Relaxed structures: CoNi3Se4

Superlattices of CoNi3Se4 and CoNi3S4 were built with (001) interfaces. Each has n planes of Se and then n of S, and n was varied. Indices refer to the conventional cell of the ordered crystal (P-43m). Each stands free: its atoms and lattice relaxed, so the two kinds of layer share one in-plane lattice. The two pure crystals are given unstrained, in the same structure.

CoNi3Se4 (P-43m), spin-polarized, relaxed in rVV10:
{"group": "P-43m", "cell": {"a": 5.343}, "sites": [["Co", "1b", 0.5, 0.5, 0.5], ["Ni", "3c", 0, 0.5, 0.5], ["Se", "4e", 0.2427, 0.2427, 0.2427]]}

CoNi3Se4 (P-43m), spin-polarized, relaxed in r2SCAN+rVV10:
{"group": "P-43m", "cell": {"a": 5.259}, "sites": [["Co", "1b", 0.5, 0.5, 0.5], ["Ni", "3c", 0, 0.5, 0.5], ["Se", "4e", 0.2438, 0.2438, 0.2438]]}

CoNi3Se2S2 (Cmm2), 1 + 1 superlattice, spin-polarized, relaxed in rVV10:
{"group": "Cmm2", "cell": {"a": 7.315, "b": 7.502, "c": 5.224}, "sites": [["Co", "2b", 0, 0.5, 0.501], ["Ni", "2b", 0, 0.5, 0.0076], ["Ni", "4c", 0.25, 0.25, 0.4852], ["S", "4e", 0, 0.2603, 0.2519], ["Se", "4d", 0.2319, 0, 0.7587]]}

CoNi3Se2S2 (Cmm2), 1 + 1 superlattice, spin-polarized, relaxed in r2SCAN+rVV10:
{"group": "Cmm2", "cell": {"a": 7.221, "b": 7.358, "c": 5.147}, "sites": [["Co", "2b", 0, 0.5, 0.5014], ["Ni", "2b", 0, 0.5, 0.0084], ["Ni", "4c", 0.25, 0.25, 0.4848], ["S", "4e", 0, 0.2592, 0.2524], ["Se", "4d", 0.2344, 0, 0.7579]]}

CoNi3Se2S2 (P-42m), 2 + 2 superlattice, spin-polarized, relaxed in rVV10:
{"group": "P-42m", "cell": {"a": 5.221, "c": 10.517}, "sites": [["Co", "1b", 0.5, 0.5, 0.5], ["Co", "1d", 0.5, 0.5, 0], ["Ni", "2e", 0, 0.5, 0], ["Ni", "2f", 0, 0.5, 0.5], ["Ni", "2h", 0.5, 0.5, 0.2411], ["S", "4n", 0.2529, 0.2529, 0.8795], ["Se", "4n", 0.239, 0.239, 0.3663]]}

CoNi3Se2S2 (P-42m), 2 + 2 superlattice, spin-polarized, relaxed in r2SCAN+rVV10:
{"group": "P-42m", "cell": {"a": 5.144, "c": 10.344}, "sites": [["Co", "1b", 0.5, 0.5, 0.5], ["Co", "1d", 0.5, 0.5, 0], ["Ni", "2e", 0, 0.5, 0], ["Ni", "2f", 0, 0.5, 0.5], ["Ni", "2h", 0.5, 0.5, 0.2414], ["S", "4n", 0.2531, 0.2531, 0.8795], ["Se", "4n", 0.2403, 0.2403, 0.367]]}

CoNi3S4 (P-43m), spin-polarized, relaxed in rVV10:
{"group": "P-43m", "cell": {"a": 5.127}, "sites": [["Co", "1b", 0.5, 0.5, 0.5], ["Ni", "3c", 0, 0.5, 0.5], ["S", "4e", 0.2497, 0.2497, 0.2497]]}

CoNi3S4 (P-43m), spin-polarized, relaxed in r2SCAN+rVV10:
{"group": "P-43m", "cell": {"a": 5.049}, "sites": [["Co", "1b", 0.5, 0.5, 0.5], ["Ni", "3c", 0, 0.5, 0.5], ["S", "4e", 0.2498, 0.2498, 0.2498]]}
